SnTiS2Se2 (P3m1)

SnTiS2Se2 was derived from MoReS2Se2 (P3m1; itself made from MoS2 by substitution) by replacing Mo by Sn, then replacing Re by Ti.

Our DFT code relaxed the cell in PBE+D3(BJ), with our DFT code's soft PAW datasets, plane waves to 420 eV, Gaussian smearing of 0.1 eV. That geometry also served for LDA (VASP).

Computing times, on virtual CPUs of a shared Intel Xeon (Granite Rapids) server
Method | k-points | One run
PBE+D3(BJ) (our DFT code) | 12×12×3 | 65 s on 1 CPU
LDA (VASP) | 12×12×3 | not given
One run is the wall time to compute the 6-atom cell from scratch, at fixed geometry with those k-points, plus any analysis of its bands, orbitals and charges, which differs between methods.

A machine-learned potential finds that this structure, once disturbed, distorts and gains at least 101 meV per atom. The density of states is a broadened average over interpolated bands, and can be 20% or more from the value at the Fermi level itself. The formation energy's elemental references include the S8 molecule.

The crystal is trigonal (P3m1). Its primitive cell in POSCAR format:
SnTiS2Se2
1.0
1.7749 3.0742 0
1.7749 -3.0742 0
0 0 -11.7005
S Se Sn Ti
2 2 1 1
Direct
0 0 0.6251
0.6667 0.3333 0.3945
0 0 0.8798
0.6667 0.3333 0.1037
0 0 0.2576
0.6667 0.3333 0.7392

Property | Method and value
Formation energy (eV/atom) | PBE+D3(BJ) gives −0.632
Volume per atom (Å³) | PBE+D3(BJ) gives 21.28
Density of states at E_F (states/eV per atom) | PBE+D3(BJ) gives 0.56, LDA gives 0.63

It has no band gap in PBE+D3(BJ), and the states at the Fermi level are mainly Ti d and Se p.